Relaxed structures: FeTe2

In FeTe2, a fraction x of the Te atoms was replaced by S. Every composition used one cell of 12 atoms with 8 of these sites, and the atoms and the lattice relaxed.

FeTe2 (Pa-3), relaxed in PBE (GPAW):
{"group": "Pa-3", "cell": {"a": 6.266}, "sites": [["Fe", "4a", 0, 0, 0], ["Te", "8c", 0.1315, 0.6315, 0.8685]]}

FeS2 (Pa-3), relaxed in PBE (GPAW):
{"group": "Pa-3", "cell": {"a": 5.418}, "sites": [["Fe", "4a", 0, 0, 0], ["S", "8c", 0.1171, 0.6171, 0.8829]]}
